Relaxed structures: Ti4Nb3

Films of Ti4Nb3 were cut with (001) or (101) faces. Each has the bulk's composition, and bare surfaces. Indices refer to the conventional cell of the ordered crystal (I4/mmm). On the cubic axes of the simpler crystal in which Ti and Nb aren't told apart, (001) is of the type {100} and (101) is of the type {710}. The in-plane lattice was held at the bulk's, and all atoms relaxed.

Ti4Nb3 (I4/mmm), relaxed in PBEsol:
{"group": "I4/mmm", "cell": {"a": 3.264, "c": 22.242}, "sites": [["Nb", "2a", 0, 0, 0], ["Nb", "4e", 0, 0, 0.285], ["Ti", "4e", 0, 0, 0.1434], ["Ti", "4e", 0, 0, 0.4326]]}

Ti4Nb3 (I4/mmm), relaxed in r2SCAN+D3(BJ):
{"group": "I4/mmm", "cell": {"a": 3.276, "c": 22.317}, "sites": [["Nb", "2a", 0, 0, 0], ["Nb", "4e", 0, 0, 0.2848], ["Ti", "4e", 0, 0, 0.1435], ["Ti", "4e", 0, 0, 0.4326]]}

The (001) surface of Ti4Nb3 (I4/mmm), 11.1 Å film, relaxed in r2SCAN:
7
Lattice="3.3 0 0 0 3.3 0 0 0 22.5674" pbc="T T F"
Nb 0 0 6.666
Ti 1.65 1.65 8.057
Ti 0 0 9.671
Nb 1.65 1.65 11.284
Ti 0 0 12.896
Ti 1.65 1.65 14.511
Nb 0 0 15.901

The (001) surface of Ti4Nb3 (I4/mmm), 11.1 Å film, relaxed in PBEsol:
7
Lattice="3.2643 0 0 0 3.2643 0 0 0 22.5674" pbc="T T F"
Nb 0 0 6.713
Ti 1.632 1.632 8.094
Ti 0 0 9.695
Nb 1.632 1.632 11.284
Ti 0 0 12.872
Ti 1.632 1.632 14.473
Nb 0 0 15.854

The (001) surface of Ti4Nb3 (I4/mmm), 11.1 Å film, relaxed in r2SCAN+D3(BJ):
7
Lattice="3.2763 0 0 0 3.2763 0 0 0 22.5674" pbc="T T F"
Nb 0 0 6.657
Ti 1.638 1.638 8.069
Ti 0 0 9.682
Nb 1.638 1.638 11.284
Ti 0 0 12.886
Ti 1.638 1.638 14.499
Nb 0 0 15.911

The (101) surface of Ti4Nb3 (I4/mmm), 9.7 Å film, relaxed in r2SCAN:
21
Lattice="3.3 0 0 -1.65 11.3681 0 0 0 22.2518" pbc="T T F"
Ti 1.65 1.338 6.761
Nb 1.65 4.485 7.18
Ti 1.65 7.646 7.492
Nb 1.65 10.783 7.741
Ti 0 2.655 8.484
Nb 0 5.905 8.774
Ti 0 9.165 9.194
Ti 1.65 0.694 9.636
Nb 1.65 4.093 10.197
Ti 1.65 7.303 10.627
Nb 1.65 10.41 11.126
Ti 0 2.149 11.625
Nb 0 5.36 12.055
Ti 0 8.758 12.616
Ti 1.65 0.288 13.058
Nb 1.65 3.548 13.478
Ti 1.65 6.797 13.767
Nb 1.65 10.038 14.511
Ti 0 1.806 14.76
Nb 0 4.967 15.072
Ti 0 8.115 15.491

The (101) surface of Ti4Nb3 (I4/mmm), 9.7 Å film, relaxed in PBEsol:
21
Lattice="3.2643 0 0 -1.6321 11.2384 0 0 0 22.2518" pbc="T T F"
Ti 1.632 1.337 6.784
Nb 1.632 4.419 7.204
Ti 1.632 7.582 7.515
Nb 1.632 10.717 7.825
Ti 0 2.621 8.502
Nb 0 5.835 8.784
Ti 0 9.049 9.219
Ti 1.632 0.711 9.708
Nb 1.632 4.036 10.206
Ti 1.632 7.209 10.594
Nb 1.632 10.291 11.126
Ti 0 2.135 11.657
Nb 0 5.309 12.046
Ti 0 8.633 12.544
Ti 1.632 0.295 13.032
Nb 1.632 3.51 13.468
Ti 1.632 6.723 13.75
Nb 1.632 9.866 14.427
Ti 0 1.762 14.736
Nb 0 4.925 15.048
Ti 0 8.008 15.468

The (101) surface of Ti4Nb3 (I4/mmm), 9.7 Å film, relaxed in r2SCAN+D3(BJ):
21
Lattice="3.2763 0 0 -1.6381 11.2777 0 0 0 22.2518" pbc="T T F"
Ti 1.638 1.322 6.746
Nb 1.638 4.437 7.169
Ti 1.638 7.584 7.475
Nb 1.638 10.682 7.728
Ti 0 2.626 8.489
Nb 0 5.86 8.781
Ti 0 9.075 9.194
Ti 1.638 0.68 9.643
Nb 1.638 4.059 10.195
Ti 1.638 7.248 10.637
Nb 1.638 10.327 11.126
Ti 0 2.129 11.615
Nb 0 5.318 12.057
Ti 0 8.697 12.609
Ti 1.638 0.302 13.057
Nb 1.638 3.517 13.47
Ti 1.638 6.751 13.763
Nb 1.638 9.973 14.524
Ti 0 1.793 14.777
Nb 0 4.941 15.083
Ti 0 8.055 15.506
